Relaxed structures: PdWS3Se

In PdWS3Se at 3 GPa, every Pd atom was replaced by Ni, Ge or Pb. Each began in the structure of PdWS3Se, and the atoms and the lattice relaxed at 3 GPa within its symmetry.

NiWS3Se (P3m1), at 3 GPa, relaxed in rev-vdW-DF2 (VASP):
{"group": "P3m1", "cell": {"a": 3.267, "c": 10.893}, "sites": [["Ni", "1b", "1/3", "2/3", 0.6356], ["S", "1a", 0, 0, 0.9806], ["S", "1b", "1/3", "2/3", 0.2621], ["S", "1c", "2/3", "1/3", 0.744], ["Se", "1a", 0, 0, 0.5064], ["W", "1c", "2/3", "1/3", 0.1212]]}

GeWS3Se (P3m1), at 3 GPa, relaxed in rev-vdW-DF2 (VASP):
{"group": "P3m1", "cell": {"a": 3.349, "c": 11.39}, "sites": [["Ge", "1b", "1/3", "2/3", 0.6329], ["S", "1a", 0, 0, 0.9923], ["S", "1b", "1/3", "2/3", 0.2535], ["S", "1c", "2/3", "1/3", 0.7559], ["Se", "1a", 0, 0, 0.4924], ["W", "1c", "2/3", "1/3", 0.1231]]}

PbWS3Se (P3m1), at 3 GPa, relaxed in rev-vdW-DF2 (VASP):
{"group": "P3m1", "cell": {"a": 3.44, "c": 11.903}, "sites": [["Pb", "1b", "1/3", "2/3", 0.6397], ["S", "1a", 0, 0, 0.9996], ["S", "1b", "1/3", "2/3", 0.2426], ["S", "1c", "2/3", "1/3", 0.7837], ["Se", "1a", 0, 0, 0.4631], ["W", "1c", "2/3", "1/3", 0.1213]]}
